Relaxed structures: YPt2Ni3

One point defect at a time was put into YPt2Ni3: Ni-on-Pt antisite; Y-on-Pt antisite. The perfect cell has 36 atoms. Its lattice was held, and the atoms relaxed.

A neutral Ni-on-Pt antisite in YPt2Ni3 (P6/mmm), 36-atom cell, spin-polarized, relaxed in PBEsol:
{"group": "P-62m", "cell": {"a": 8.686, "c": 8.265}, "sites": [["Ni", "1a", 0, 0, 0], ["Ni", "6i", 0, 0.8373, 0.2456], ["Ni", "12l", 0.1666, 0.6682, 0.2497], ["Pt", "1b", 0, 0, 0.5], ["Pt", "2c", "1/3", "2/3", 0], ["Pt", "2d", "1/3", "2/3", 0.5], ["Pt", "3f", 0, 0.6718, 0], ["Pt", "3g", 0, 0.6702, 0.5], ["Y", "3f", 0, 0.3315, 0], ["Y", "3g", 0, 0.3351, 0.5]]}

A neutral Ni-on-Pt antisite in YPt2Ni3 (P6/mmm), 36-atom cell, spin-polarized, relaxed in r2SCAN (doubtful):
{"group": "P-62m", "cell": {"a": 8.73, "c": 8.368}, "sites": [["Ni", "1a", 0, 0, 0], ["Ni", "6i", 0, 0.8376, 0.2457], ["Ni", "12l", 0.1663, 0.6677, 0.2496], ["Pt", "1b", 0, 0, 0.5], ["Pt", "2c", "1/3", "2/3", 0], ["Pt", "2d", "1/3", "2/3", 0.5], ["Pt", "3f", 0, 0.6743, 0], ["Pt", "3g", 0, 0.6701, 0.5], ["Y", "3f", 0, 0.3334, 0], ["Y", "3g", 0, 0.335, 0.5]]}

A neutral Y-on-Pt antisite in YPt2Ni3 (P6/mmm), 36-atom cell, spin-polarized, relaxed in PBEsol:
{"group": "P-62m", "cell": {"a": 8.686, "c": 8.265}, "sites": [["Ni", "6i", 0, 0.8311, 0.2608], ["Ni", "12l", 0.1676, 0.669, 0.2482], ["Pt", "1b", 0, 0, 0.5], ["Pt", "2c", "1/3", "2/3", 0], ["Pt", "2d", "1/3", "2/3", 0.5], ["Pt", "3f", 0, 0.6812, 0], ["Pt", "3g", 0, 0.6535, 0.5], ["Y", "1a", 0, 0, 0], ["Y", "3f", 0, 0.3569, 0], ["Y", "3g", 0, 0.3289, 0.5]]}

A neutral Y-on-Pt antisite in YPt2Ni3 (P6/mmm), 36-atom cell, spin-polarized, relaxed in r2SCAN (doubtful):
{"group": "P-62m", "cell": {"a": 8.73, "c": 8.368}, "sites": [["Ni", "6i", 0, 0.8307, 0.2622], ["Ni", "12l", 0.1671, 0.668, 0.2486], ["Pt", "1b", 0, 0, 0.5], ["Pt", "2c", "1/3", "2/3", 0], ["Pt", "2d", "1/3", "2/3", 0.5], ["Pt", "3f", 0, 0.6841, 0], ["Pt", "3g", 0, 0.6536, 0.5], ["Y", "1a", 0, 0, 0], ["Y", "3f", 0, 0.3592, 0], ["Y", "3g", 0, 0.3288, 0.5]]}
